Relaxed structures: RbCaSbBr6

The Ca and Sb atoms of RbCaSbBr6 were arranged in different patterns on the sites that they share. All patterns used one cell of 18 atoms with 4 of these sites, and the atoms and the lattice relaxed.

RbCaSbBr6 (P312), relaxed in AM05 (SIESTA):
{"group": "P312", "cell": {"a": 7.431, "c": 7.471}, "sites": [["Br", "6l", 0.0466, 0.3394, 0.7217], ["Ca", "1b", 0, 0, 0.5], ["Rb", "1e", "2/3", "1/3", 0], ["Sb", "1d", "1/3", "2/3", 0.5]]}

RbCaSbBr6 (P-31c), relaxed in PBEsol (GPAW):
{"group": "P-31c", "cell": {"a": 7.344, "c": 14.807}, "sites": [["Br", "12i", 0.0073, 0.3755, 0.8605], ["Ca", "2c", "1/3", "2/3", 0.25], ["Rb", "2b", 0, 0, 0], ["Sb", "2d", "1/3", "2/3", 0.75]]}

RbCaSbBr6 (P-31c), relaxed in r2SCAN (VASP):
{"group": "P-31c", "cell": {"a": 7.412, "c": 14.888}, "sites": [["Br", "12i", 0.0084, 0.3748, 0.8601], ["Ca", "2c", "1/3", "2/3", 0.25], ["Rb", "2b", 0, 0, 0], ["Sb", "2d", "1/3", "2/3", 0.75]]}

RbCaSbBr6 (P-31c), relaxed in AM05 (SIESTA):
{"group": "P-31c", "cell": {"a": 7.434, "c": 14.918}, "sites": [["Br", "12i", 0.0063, 0.3803, 0.861], ["Ca", "2c", "1/3", "2/3", 0.25], ["Rb", "2b", 0, 0, 0], ["Sb", "2d", "1/3", "2/3", 0.75]]}

RbCaSbBr6 (P-31m), unstable to distortion according to a learned potential, relaxed in PBEsol (GPAW):
{"group": "P-31m", "cell": {"a": 7.435, "c": 13.961}, "sites": [["Br", "6k", 0, 0.3778, 0.6152], ["Br", "6k", 0, 0.4101, 0.1267], ["Ca", "2c", "1/3", "2/3", 0], ["Rb", "2e", 0, 0, 0.2012], ["Sb", "2d", "1/3", "2/3", 0.5]]}

RbCaSbBr6 (P-31m), unstable to distortion according to a learned potential, relaxed in r2SCAN (VASP):
{"group": "P-31m", "cell": {"a": 7.509, "c": 14.005}, "sites": [["Br", "6k", 0, 0.3746, 0.6139], ["Br", "6k", 0, 0.4048, 0.1261], ["Ca", "2c", "1/3", "2/3", 0], ["Rb", "2e", 0, 0, 0.2072], ["Sb", "2d", "1/3", "2/3", 0.5]]}

RbCaSbBr6 (P-31m), unstable to distortion according to a learned potential, relaxed in AM05 (SIESTA):
{"group": "P-31m", "cell": {"a": 7.507, "c": 14.566}, "sites": [["Br", "6k", 0, 0.3777, 0.6111], ["Br", "6k", 0, 0.4153, 0.1224], ["Ca", "2c", "1/3", "2/3", 0], ["Rb", "2e", 0, 0, 0.1856], ["Sb", "2d", "1/3", "2/3", 0.5]]}
